Computed properties of Nb3Ni8 (C2/m)

This crystal was modelled from Nb3Co8 (C2/m; itself made from Mo3Al8 by substitution) by replacing Co by Ni.

The DFT code relaxed the cell in PBE, with the DFT code's soft PAW datasets, plane waves to 420 eV, Gaussian smearing of 0.1 eV. That geometry also served for r2SCAN. A copy was also relaxed with the machine-learned potential MACE-MPA-0.

Computing times, on virtual CPUs of a shared Intel Xeon (Granite Rapids) server
Method | k-points | One run
PBE | 9×9×4 | 40 s on 6 CPUs
r2SCAN | 9×9×4 | 5.3 min on 1 CPU
MACE-MPA-0 | n/a | 1 s on 1 CPU
One run is the wall time to compute the 11-atom cell from scratch, at fixed geometry with those k-points, plus any analysis of its bands, orbitals and charges, which differs between methods.

The density of states is a broadened average over interpolated bands, and can be 20% or more from the value at the Fermi level itself. The properties listed below are for a state with no moment on Ni.

data_Nb3Ni8
_symmetry_space_group_name_H-M 'C2/m'
_symmetry_Int_Tables_number 12
_cell_length_a 8.36
_cell_length_b 3.605
_cell_length_c 9.492
_cell_angle_alpha 90
_cell_angle_beta 103.75
_cell_angle_gamma 90
loop_
_atom_site_label
_atom_site_fract_x
_atom_site_fract_y
_atom_site_fract_z
Ni1 0.7261 0 0.0897
Ni2 0.4547 0 0.1783
Ni3 0.1759 0 0.268
Ni4 0.3671 0 0.5473
Nb1 0 0 0
Nb2 0.1019 0 0.6476

At 0 K, MACE-MPA-0 finds no imaginary vibration in a supercell of 44 atoms.

Property | Method and value
Formation energy (eV/atom) | PBE gives −0.290, MACE-MPA-0 gives −0.263
Volume per atom (Å³) | PBE gives 12.63, MACE-MPA-0 gives 12.77
Bulk modulus (GPa) | MACE-MPA-0 gives 213
Density of states within 0.4 eV of E_F (states/eV per atom) | PBE gives 0.60, r2SCAN gives 0.55

It has no band gap in PBE, and the states at the Fermi level are mainly Ni d and Nb d.